Crystal record: YLuV2O8 (I-4m2)

The starting structure is that of YVO4 (I4_1/amd), with half of the Y replaced by Lu in one ordered arrangement.

Structure relaxed by PBE in the program VASP. Relaxed separately: the machine-learned potential PET-MAD-S 1.6+D3(BJ).

PBE (VASP): With the Lu_3 pseudopotential, Lu's bonds to O and F come out up to about 1% shorter than in all-electron runs with the same functional, and volumes up to 4% smaller.

Property | PBE | PET-MAD-S 1.6+D3(BJ)
Band gap (eV) | 2.85 | n/a
Formation energy (eV/atom) | −3.066 | n/a
Volume per atom (Å³) | 13.26 | 12.93
Mean static permittivity | 12.7 | n/a
Bulk modulus (GPa) | 132 | 136
Harmonic-mean electron mass (m_e) | 1.191 | n/a
Harmonic-mean hole mass (m_e) | 4.24 | n/a
Mean electronic permittivity | 4.26 | n/a
Shear modulus (GPa) | 51 | 52
Highest TO phonon at Γ (cm⁻¹) | 884 | 896

In PBE the gap is direct; the valence edge is mainly O p; the conduction edge is mainly V d.

At 0 K, PBE finds no imaginary vibration at the zone centre.

The crystal is tetragonal (I-4m2). Its primitive cell in POSCAR format:
YLuV2O8
1.0
3.56 3.56 3.1384
-3.56 -3.56 3.1384
3.56 -3.56 -3.1384
O V Y Lu
8 2 1 1
Direct
0.7561 0.0722 0.6838
0.3268 0.1389 0.8122
0.3268 0.5146 0.1878
0.3884 0.0722 0.3162
0.9278 0.2439 0.3162
0.8611 0.6732 0.1878
0.4854 0.6732 0.8122
0.9278 0.6116 0.6838
0.5 0.5 0
0.75 0.25 0.5
0 0 0
0.25 0.75 0.5

Y has 8 O at 2.30 to 2.45 Å; Lu has 8 O at 2.27 to 2.41 Å; V has 4 O at 1.72 Å.

Computing times, on virtual CPUs of a shared server
Method | k-points | One run
PBE (VASP) | 5×5×5 | 5.2 min on 1 CPU
PET-MAD-S 1.6+D3(BJ) | n/a | under 1 s on 1 CPU
One run is the wall time to compute the 12-atom cell from scratch, at fixed geometry with those k-points, plus any analysis of its bands, orbitals and charges, which differs between methods.